Relaxed structures: HfC

In HfC, every Hf atom was replaced by Ti, V, Zr or Ta. Each began in the structure of HfC, and the atoms and the lattice relaxed within its symmetry.

TiC (Fm-3m), held on the lattice of HfC, relaxed in PBEsol (VASP):
{"group": "Fm-3m", "cell": {"a": 4.605}, "sites": [["C", "4b", 0, 0, 0.5], ["Ti", "4a", 0, 0, 0]]}
